Relaxed structures: WMoS2Se2

One point defect at a time was put into strained WMoS2Se2: S vacancy; Se vacancy; Mo vacancy. The perfect cell has 24 atoms. Its lattice was held, and the atoms relaxed.

WMoS2Se2 (P-6m2), under -1.5% of biaxial strain in the (0001) plane (on the ordered crystal's own axes), relaxed in PBE+D3(BJ) (VASP):
{"group": "P-6m2", "cell": {"a": 3.163, "c": 12.522}, "sites": [["Mo", "1c", "1/3", "2/3", 0], ["S", "2h", "1/3", "2/3", 0.3744], ["Se", "2i", "2/3", "1/3", 0.1372], ["W", "1f", "2/3", "1/3", 0.5]]}

A neutral S vacancy in WMoS2Se2 (P-6m2), under -1.5% of biaxial strain in the (0001) plane (on the ordered crystal's own axes), 24-atom cell, relaxed in PBE+D3(BJ) (VASP):
{"group": "P3m1", "cell": {"a": 6.325, "c": 12.522}, "sites": [["Mo", "1a", 0, 0, 0.9996], ["Mo", "3d", 0.0002, 0.5001, 0.9991], ["S", "1a", 0, 0, 0.3737], ["S", "3d", 0.0059, 0.5029, 0.3765], ["S", "3d", 0.5008, 0.0015, 0.6257], ["Se", "1c", "2/3", "1/3", 0.1365], ["Se", "1c", "2/3", "1/3", 0.8621], ["Se", "3d", 0.1662, 0.3324, 0.8619], ["Se", "3d", 0.1668, 0.3337, 0.1366], ["W", "1c", "2/3", "1/3", 0.5009], ["W", "3d", 0.1622, 0.3243, 0.5007]]}

A neutral Se vacancy in WMoS2Se2 (P-6m2), under -1.5% of biaxial strain in the (0001) plane (on the ordered crystal's own axes), 24-atom cell, relaxed in PBE+D3(BJ) (VASP):
{"group": "P3m1", "cell": {"a": 6.325, "c": 12.522}, "sites": [["Mo", "1b", "1/3", "2/3", 0.0018], ["Mo", "3d", 0.3212, 0.1606, 0.0002], ["S", "1b", "1/3", "2/3", 0.3735], ["S", "1b", "1/3", "2/3", 0.6247], ["S", "3d", 0.3325, 0.1663, 0.3736], ["S", "3d", 0.3337, 0.1669, 0.6248], ["Se", "1a", 0, 0, 0.8601], ["Se", "3d", 0.0001, 0.5, 0.1377], ["Se", "3d", 0.5027, 0.0053, 0.8658], ["W", "1a", 0, 0, 0.4995], ["W", "3d", 0.5, 0, 0.499]]}

A neutral Mo vacancy in WMoS2Se2 (P-6m2), under -1.5% of biaxial strain in the (0001) plane (on the ordered crystal's own axes), 24-atom cell, relaxed in PBE+D3(BJ) (VASP):
{"group": "P-6m2", "cell": {"a": 6.325, "c": 12.522}, "sites": [["Mo", "3j", 0.5034, 0.0068, 0], ["S", "2g", 0, 0, 0.3746], ["S", "6n", 0.0003, 0.5001, 0.3743], ["Se", "2i", "2/3", "1/3", 0.1389], ["Se", "6n", 0.1584, 0.3168, 0.1331], ["W", "1f", "2/3", "1/3", 0.5], ["W", "3k", 0.1667, 0.3334, 0.5]]}
